Crystal record: SrCdOTe (Cmcm)

SrCdOTe was derived from SrZnOTe (Cmcm; itself made from BaZnOS by substitution) by replacing Zn by Cd.

How was it computed?
Structure relaxed by PBE in the program VASP. Relaxed separately: the machine-learned potential SevenNet-l3i5.

Computing times, on virtual CPUs of a shared server
Method | k-points | One run
PBE (VASP) | 6×6×4 | 4.8 min on 1 CPU
SevenNet-l3i5 | n/a | under 1 s on 1 CPU
One run is the wall time to compute the 8-atom cell from scratch, at fixed geometry with those k-points, plus any analysis of its bands, orbitals and charges, which differs between methods.

A machine-learned potential finds that this structure, once disturbed, distorts and gains at least 124 meV per atom. Spin-orbit coupling is left out of the properties listed below, though the crystal holds Te.

Where are the atoms?
Orthorhombic, Cmcm (No. 63), with a = 4.299 Å, b = 14.754 Å, c = 6.349 Å
O 4b (0, 1/2, 0)
Cd 4c (0, 0.3954, 1/4)
Sr 4c (0, 0.0839, 1/4)
Te 4c (0, 0.2161, 3/4)

Sr has 4 O at 2.94 Å; Cd has 2 O at 2.21 and 2 Te at 2.71 Å.

What does the calculation predict?
Property | Method and value
Band gap (eV) | PBE gives 0.30
Formation energy (eV/atom) | PBE gives −1.287, SevenNet-l3i5 gives −1.309
Volume per atom (Å³) | PBE gives 25.17, SevenNet-l3i5 gives 24.62
Harmonic-mean electron mass (m_e) | PBE gives 0.094
Harmonic-mean hole mass (m_e) | PBE gives 0.16

In PBE the gap is direct; the valence edge is mainly Te p.

What is known of its stability?
At 0 K, SevenNet-l3i5 finds it unstable, with imaginary vibration at the zone centre (down to 166i cm⁻¹).